Tetragonal Y5RuCu4 from first principles

The starting structure is a calculated one from the Alexandria database (agm003639265).

r2SCAN: meta-GGA DFT (our DFT code), gave the structure
HSE06: hybrid DFT (our DFT code), at the r2SCAN geometry
PBEsol: plane-wave DFT (our DFT code), relaxed for itself
PET-OMAD-S: machine-learned potential, relaxed for itself

Computing times, on virtual CPUs of a shared AMD EPYC server
Method | k-points | One run
r2SCAN (our DFT code) | 9×9×2 | 63 s on 1 CPU
r2SCAN (VASP) | 9×9×2 | not given
PBEsol (our DFT code) | 9×9×2 | 42 s on 1 CPU
r2SCAN+SOC (our DFT code) | 9×9×2 | 71 s on 2 CPUs
HSE06 (our DFT code) | 9×9×2 | 45 s on 6 CPUs
PET-OMAD-S | n/a | under 1 s on 1 CPU
One run is the wall time to compute the 10-atom cell from scratch, at fixed geometry with those k-points, plus any analysis of its bands, orbitals and charges, which differs between methods.

HSE06 tends to make a metal's bands too wide and its moments too large, so a GGA is often nearer to measurement. The density of states is a broadened average over interpolated bands, and can be 20% or more from the value at the Fermi level itself.

Property | r2SCAN | HSE06 | PBEsol | PET-OMAD-S
Formation energy (eV/atom) | −0.277 | n/a | −0.246 | −0.256
Volume per atom (Å³) | 20.53 | n/a | 19.86 | 19.88
Bulk modulus (GPa) | n/a | n/a | 85 | 78
Density of states at E_F (states/eV per atom) | 0.60 | 0.51 | 0.63 | n/a
Shear modulus (GPa) | n/a | n/a | 41 | 36
Debye temperature from elasticity (K) | n/a | n/a | 302 | 286
Highest phonon at Γ (cm⁻¹) | n/a | n/a | 203 | 195

It has no band gap in r2SCAN. It has none in HSE06 either.

At 0 K, PBEsol finds no imaginary vibration at the zone centre.

data_Y5RuCu4
_symmetry_space_group_name_H-M 'P4/mmm'
_symmetry_Int_Tables_number 123
_cell_length_a 3.45
_cell_length_b 3.45
_cell_length_c 17.25
_cell_angle_alpha 90
_cell_angle_beta 90
_cell_angle_gamma 90
loop_
_atom_site_label
_atom_site_fract_x
_atom_site_fract_y
_atom_site_fract_z
Cu1 0.5 0.5 0.0994
Cu2 0.5 0.5 0.301
Y1 0 0 0
Y2 0 0 0.2005
Y3 0 0 0.4045
Ru1 0.5 0.5 0.5